Crystal record: Al6PAs4Sb (Pmm2)

This crystal was derived from Ga6PAs4Sb (Pmm2; itself made from GaAs by substitution) by replacing Ga by Al.

Method
Structure relaxed by r2SCAN in the program VASP. Also run on that structure: the hybrid HSE06 (VASP). Relaxed separately: PBEsol (VASP).

Computing times, on virtual CPUs of a shared Intel Xeon server
Method | k-points | One run
r2SCAN (VASP) | 7×7×2 | 4.8 min on 1 CPU
PBEsol (VASP) | 7×7×2 | 2.2 min on 1 CPU
OFR2 (VASP) | 7×7×2 | 3.4 min on 1 CPU
HSE06 (VASP) | 4×4×1 | 4.8 min on 2 CPUs
MN12-SX (VASP) | 4×4×1 | 5.5 min on 2 CPUs
One run is the wall time to compute the 12-atom cell from scratch, at fixed geometry with those k-points, plus any analysis of its bands, orbitals and charges, which differs between methods.

Spin-orbit coupling is left out of the properties listed below, though the crystal holds Sb. The formation energy's elemental references include orthorhombic P. The thermal expansion is from quasi-harmonic theory to first order, for the perfect crystal. Against 74 measured crystals, r2SCAN's mean coefficient was typically 10% off, and one time in ten 30% or more. PBEsol's was no worse, at 9% and 21%. The phonons were computed in supercells, with k-meshes of their own. The learned potential's expansion is only a rough guide: typically 10% off PBEsol's, and at times a third or more.

Properties
Property | Method and value
Band gap (eV) | r2SCAN gives 1.33, HSE06 gives 1.67, PBEsol gives 0.94
Formation energy (eV/atom) | r2SCAN gives −0.562, PBEsol gives −0.381
Volume per atom (Å³) | r2SCAN gives 23.46, PBEsol gives 23.47
Mean linear thermal expansion coefficient at 300 K (10⁻⁶/K) | r2SCAN gives 3.75, PBEsol gives 2.93

Stability
At 0 K, r2SCAN finds no imaginary vibration at the zone centre.

Structure
The crystal is orthorhombic (Pmm2). Its primitive cell in fractional coordinates:
a, b, c = 4.05, 4.05, 17.16 Å; α, β, γ = 90°, 90°, 90°
P 0.5 0 0.9119
Al 0 0 0.9881
Al 0.5 0.5 0.152
Al 0 0 0.3439
Al 0.5 0.5 0.5082
Al 0 0 0.6721
Al 0.5 0.5 0.8357
As 0 0.5 0.4261
As 0.5 0 0.5901
As 0 0.5 0.754
As 0 0.5 0.0699
Sb 0.5 0 0.248